Hf2Ti2N3 (Imm2)

Hf2Ti2N3 was modelled from Hf2W2N3 (Imm2; itself made from Hf4N3 by substitution) by replacing W by Ti.

We optimised the atoms and lattice with plane-wave r2SCAN in our DFT code, keeping the symmetry. For comparison we relaxed it with PBEsol (our DFT code).

Computing times, on virtual CPUs of a shared AMD EPYC server
Method | k-points | One run
r2SCAN (our DFT code) | 12×12×12 | 3.7 min on 1 CPU
PBEsol (our DFT code) | 12×12×12 | 2.3 min on 1 CPU
OFR2 (VASP) | 12×12×12 | not given
r2SCAN+SOC (our DFT code) | 12×12×12 | 2.7 min on 4 CPUs
HSE12 (our DFT code) | 10×10×10 | 71 s on 12 CPUs
HSE06 (our DFT code) | 10×10×10 | 62 s on 12 CPUs
PBEsol+DMFT (w2dynamics) | 10×10×10 | not given
One run is the wall time to compute the 7-atom cell from scratch, at fixed geometry with those k-points, plus any analysis of its bands, orbitals and charges, which differs between methods. DMFT's k-points and times are for primitive cells, which can have fewer atoms, and one run covers its bands and all the iterations of its loop.

The resistivity is only the part that phonons cause in a perfect, ordered crystal, by the Boltzmann equation with harmonic phonons and no thermal expansion. In tests, half of 74 compounds measured 1.1 to 2 times r2SCAN's value, or 1.2 to 2.1 times PBEsol's, in part from their defects. A quarter measured more, carbides often several times as much, and a few about a third less than was computed. Spin-orbit coupling is left out, and can matter with Hf: in tests with Ta, W, Re, Ir and Pt, leaving it out put the resistivity 4 to 36% low. The mean over directions is the inverse of the mean conductivity, and is near a polycrystal's value.

The crystal is orthorhombic (Imm2). Its primitive cell in fractional coordinates:
a, b, c = 5.4, 5.4, 5.4 Å; α, β, γ = 131.07°, 133.3°, 69.95°
N 0.2462 0.7462 0.5
N 0.7496 0.2496 0.5
N 0.4992 0.4992 0
Hf 0.4994 0.9994 0.5
Hf 0.7402 0.7402 0
Ti 0.268 0.268 0
Ti 0.9975 0.4975 0.5

Property | Method and value
Formation energy (eV/atom) | r2SCAN gives −1.648, PBEsol gives −1.644
Volume per atom (Å³) | r2SCAN gives 12.11, PBEsol gives 11.88
Resistivity from phonons at 300 K (mean over directions), in μΩ cm | r2SCAN gives 37.8, PBEsol gives 31.6
Bulk modulus (GPa) | PBEsol gives 236

It has no band gap in r2SCAN, and the states at the Fermi level are mainly Ti d and Hf d. It has none in HSE12 or HSE06 either. Dynamical mean-field theory (PBEsol+DMFT in w2dynamics; U = 4.6 eV and J = 0.57 eV on Ti d; a static U of 6 eV on N p) describes the paramagnet at 600 K. Such results depend on U and J, and some true Mott insulators stay metals. The paramagnet is a Fermi liquid. It has a mass enhancement of 1.1 and no large unscreened d moment.

At 0 K, r2SCAN finds no imaginary vibration in a supercell of 448 atoms.